Relaxed structures: FePd6Sb

Biaxial strain was applied to FePd6Sb in the (001) plane. Positive strain is tensile. Indices refer to the conventional cell of the ordered crystal (P4/mmm). The atoms and the rest of the lattice relaxed, so that the only stress is the imposed one.

FePd6Sb (P4/mmm), spin-polarized, relaxed in LDA (VASP):
{"group": "P4/mmm", "cell": {"a": 3.889, "c": 7.716}, "sites": [["Fe", "1b", 0, 0, 0.5], ["Pd", "1c", 0.5, 0.5, 0], ["Pd", "1d", 0.5, 0.5, 0.5], ["Pd", "4i", 0, 0.5, 0.2619], ["Sb", "1a", 0, 0, 0]]}

FePd6Sb (P4/mmm), -1.5% biaxial strain in the (001) plane, spin-polarized, relaxed in PBEsol (Quantum ESPRESSO):
{"group": "P4/mmm", "cell": {"a": 3.865, "c": 7.952}, "sites": [["Fe", "1b", 0, 0, 0.5], ["Pd", "1c", 0.5, 0.5, 0], ["Pd", "1d", 0.5, 0.5, 0.5], ["Pd", "4i", 0, 0.5, 0.2612], ["Sb", "1a", 0, 0, 0]]}

FePd6Sb (P4/mmm), -1.5% biaxial strain in the (001) plane, spin-polarized, relaxed in LDA (VASP):
{"group": "P4/mmm", "cell": {"a": 3.831, "c": 7.873}, "sites": [["Fe", "1b", 0, 0, 0.5], ["Pd", "1c", 0.5, 0.5, 0], ["Pd", "1d", 0.5, 0.5, 0.5], ["Pd", "4i", 0, 0.5, 0.2619], ["Sb", "1a", 0, 0, 0]]}

FePd6Sb (P4/mmm), +1.5% biaxial strain in the (001) plane, spin-polarized, relaxed in PBEsol (Quantum ESPRESSO):
{"group": "P4/mmm", "cell": {"a": 3.983, "c": 7.646}, "sites": [["Fe", "1b", 0, 0, 0.5], ["Pd", "1c", 0.5, 0.5, 0], ["Pd", "1d", 0.5, 0.5, 0.5], ["Pd", "4i", 0, 0.5, 0.2612], ["Sb", "1a", 0, 0, 0]]}

FePd6Sb (P4/mmm), +1.5% biaxial strain in the (001) plane, spin-polarized, relaxed in LDA (VASP):
{"group": "P4/mmm", "cell": {"a": 3.947, "c": 7.556}, "sites": [["Fe", "1b", 0, 0, 0.5], ["Pd", "1c", 0.5, 0.5, 0], ["Pd", "1d", 0.5, 0.5, 0.5], ["Pd", "4i", 0, 0.5, 0.2618], ["Sb", "1a", 0, 0, 0]]}

FePd6Sb (P4/mmm), +3% biaxial strain in the (001) plane, spin-polarized, relaxed in PBEsol (Quantum ESPRESSO):
{"group": "P4/mmm", "cell": {"a": 4.042, "c": 7.485}, "sites": [["Fe", "1b", 0, 0, 0.5], ["Pd", "1c", 0.5, 0.5, 0], ["Pd", "1d", 0.5, 0.5, 0.5], ["Pd", "4i", 0, 0.5, 0.2612], ["Sb", "1a", 0, 0, 0]]}

FePd6Sb (P4/mmm), +3% biaxial strain in the (001) plane, spin-polarized, relaxed in LDA (VASP):
{"group": "P4/mmm", "cell": {"a": 4.006, "c": 7.394}, "sites": [["Fe", "1b", 0, 0, 0.5], ["Pd", "1c", 0.5, 0.5, 0], ["Pd", "1d", 0.5, 0.5, 0.5], ["Pd", "4i", 0, 0.5, 0.2619], ["Sb", "1a", 0, 0, 0]]}

FePd6Sb (P4/mmm), +3% biaxial strain in the (001) plane, other dimensions held, spin-polarized, relaxed in PBEsol (Quantum ESPRESSO):
{"group": "P4/mmm", "cell": {"a": 4.042, "c": 7.799}, "sites": [["Fe", "1b", 0, 0, 0.5], ["Pd", "1c", 0.5, 0.5, 0], ["Pd", "1d", 0.5, 0.5, 0.5], ["Pd", "4i", 0, 0.5, 0.262], ["Sb", "1a", 0, 0, 0]]}

FePd6Sb (P4/mmm), +3% biaxial strain in the (001) plane, other dimensions held, spin-polarized, relaxed in LDA (VASP):
{"group": "P4/mmm", "cell": {"a": 4.006, "c": 7.715}, "sites": [["Fe", "1b", 0, 0, 0.5], ["Pd", "1c", 0.5, 0.5, 0], ["Pd", "1d", 0.5, 0.5, 0.5], ["Pd", "4i", 0, 0.5, 0.2627], ["Sb", "1a", 0, 0, 0]]}
